Crystal record: Tl2Ga2S3Te (Pm)

This crystal was built from In2Ga2S3Te (Pm; itself made from InS by substitution) by replacing In by Tl.

VASP relaxed the cell in r2SCAN, with PBE PAW potentials (S, Ga_d, Te, Tl_d), a 450 eV cutoff, Gaussian smearing of 0.1 eV. That geometry also served for the hybrid HSE06 (VASP). A copy was also relaxed with PBEsol (VASP).

Computing times, on virtual CPUs of a shared Intel Xeon server
Method | k-points | One run
r2SCAN (VASP) | 9×10×4 | not given
r2SCAN (GPAW) | 9×10×4 | 5.1 min on 8 CPUs
PBEsol (VASP) | 9×10×4 | not given
r2SCAN+D4 (VASP) | 9×10×4 | not given
MN15-L (VASP) | 9×10×4 | not given
revPBE0 (VASP) | 5×6×2 | not given
HSE06 (VASP) | 8×10×4 | not given
One run is the wall time to compute the 8-atom cell from scratch, at fixed geometry with those k-points, plus any analysis of its bands, orbitals and charges, which differs between methods. HSE06 (VASP) takes its exact exchange from every second k-point along each axis.

Spin-orbit coupling is left out of the properties listed below, though the crystal holds Te and Tl. The formation energy's elemental references include the S8 molecule.

Property | r2SCAN | HSE06 | PBEsol
Band gap (eV) | 0.35 | 0.73 | 0.00
Formation energy (eV/atom) | −0.366 | n/a | −0.280
Volume per atom (Å³) | 25.91 | n/a | 24.25
Bulk modulus (GPa) | n/a | n/a | 33

In r2SCAN the gap is indirect; the valence edge is mainly Te p. revPBE0 typically makes a semiconductor's gap 0.6 eV too wide. The hybrid revPBE0 in the program VASP disagrees on the band gap, giving 1.39 eV. The machine-learned potential PET-OMat-S disagrees on the volume per atom, giving 27.79 Å³.

At 0 K, PBEsol finds no imaginary vibration at the zone centre.

data_Tl2Ga2S3Te
_symmetry_space_group_name_H-M 'Pm'
_symmetry_Int_Tables_number 6
_cell_length_a 5.035
_cell_length_b 3.949
_cell_length_c 10.428
_cell_angle_alpha 90
_cell_angle_beta 91.31
_cell_angle_gamma 90
loop_
_atom_site_label
_atom_site_fract_x
_atom_site_fract_y
_atom_site_fract_z
S1 0.3846 0.5 0.8265
S2 0.0616 0 0.3552
S3 0.8787 0 0.6685
Ga1 0.6163 0.5 0.6373
Ga2 0.1251 0 0.8599
Tl1 0.4051 0.5 0.4034
Tl2 0.9773 0 0.1068
Te1 0.5514 0.5 0.1424